SnCN2H5I2Br (Pm)

SnCN2H5I2Br was derived from SnCN2H5I3 (Amm2) by replacing 33.3% of the I by Br in an ordered pattern.

How was it computed?
The geometry is from LDA (VASP, 520 eV cutoff) under symmetry constraints. Single-point runs followed with the hybrid HSE06@PBE (GPAW).

Computing times, on virtual CPUs of a shared server
Method | k-points | One run
LDA (VASP) | 4×4×4 | not given
GLLB-SC (GPAW) | 4×4×4 | 3.4 min on 2 CPUs
HSE06@PBE (GPAW) | 2×2×2 | 1.9 min on 2 CPUs
One run is the wall time to compute the 12-atom cell from scratch, at fixed geometry with those k-points, plus any analysis of its bands, orbitals and charges, which differs between methods.

A machine-learned potential finds that this structure, once disturbed, distorts and gains at least 8 meV per atom. Spin-orbit coupling is left out of the properties listed below, though the crystal holds I. The formation energy's elemental references include the Br2 molecule, diamond-cubic C and the I2 molecule.

Where are the atoms?
The crystal is monoclinic (Pm). Its primitive cell in extended XYZ format, in Å:
12
Lattice="6.2831 0 0 0 4.256 4.425 0 -3.9744 4.165" pbc="T T T"
H 5.054 0.035 2.385
H 1.229 0.035 2.385
H 4.286 0.256 0.799
H 1.998 0.256 0.799
H 0 -3.651 3.829
C 0 0.184 0.758
N 5.132 0.1 1.36
N 1.151 0.1 1.36
Sn 3.142 -0.053 5.322
Br 3.142 1.973 3.447
I 3.142 -2.279 3.121
I 0 -0.066 4.999

What does the calculation predict?
Band gap (eV): LDA gives 0.43, HSE06@PBE gives 0.92
Formation energy (eV/atom): LDA gives −0.610
Volume per atom (Å³): LDA gives 18.49
Harmonic-mean electron mass (m_e): LDA gives 0.273

In LDA the gap is direct; the valence edge is mainly Sn s and I p; the conduction edge is mainly Sn p. The machine-learned potential PET-MAD-S 1.6 disagrees on the volume per atom, giving 20.49 Å³. Local-orbital PBEsol+D3 in the program SIESTA disagrees on the harmonic-mean electron mass, giving 0.386 m_e.

What has been measured?
The measured band gap is 1.7 eV (Balvanz et al., 2024; on samples of about this composition whose sites are disordered), while HSE06@PBE gives 0.92 eV.

What is known of its stability?
At 0 K, the machine-learned potential PET-MAD-S 1.6 finds it unstable, with imaginary vibration at the zone centre (down to 86i cm⁻¹).